Computed properties of VGeAl (Fdd2)

VGeAl was modelled from VGeSi (Fdd2; itself made from TiSi2 by substitution) by replacing Si by Al.

The geometry is from PBEsol (Quantum ESPRESSO, 80 Ry cutoff) under symmetry constraints. Values from the machine-learned potential SevenNet-l3i5 follow a separate relaxation.

Computing times, on virtual CPUs of a shared server
Method | k-points | One run
PBEsol (Quantum ESPRESSO) | 11×11×11 | 8.4 min on 8 CPUs
SevenNet-l3i5 | n/a | under 1 s on 1 CPU
One run is the wall time to compute the 6-atom cell from scratch, at fixed geometry with those k-points, plus any analysis of its bands, orbitals and charges, which differs between methods.

The density of states is a broadened average over interpolated bands, and can be 20% or more from the value at the Fermi level itself.

The crystal is orthorhombic (Fdd2). Its primitive cell in POSCAR format:
VGeAl
1.0
0 4.3093 4.099
2.4159 0 4.099
2.4159 4.3093 0
Al V Ge
2 2 2
Direct
0.3308 0.3308 0.1692
0.0808 0.0808 0.9192
0.9981 0.9981 0.5019
0.7481 0.7481 0.2519
0.6711 0.6711 0.8289
0.4211 0.4211 0.5789

Property | Method and value
Formation energy (eV/atom) | PBEsol gives −0.297, SevenNet-l3i5 gives −0.306
Volume per atom (Å³) | PBEsol gives 14.23, SevenNet-l3i5 gives 14.56
Bulk modulus (GPa) | SevenNet-l3i5 gives 144
Density of states at E_F (states/eV per atom) | PBEsol gives 0.42

It has no band gap in PBEsol, and the states at the Fermi level are mainly V d.

At 0 K, SevenNet-l3i5 finds no imaginary vibration in a supercell of 48 atoms.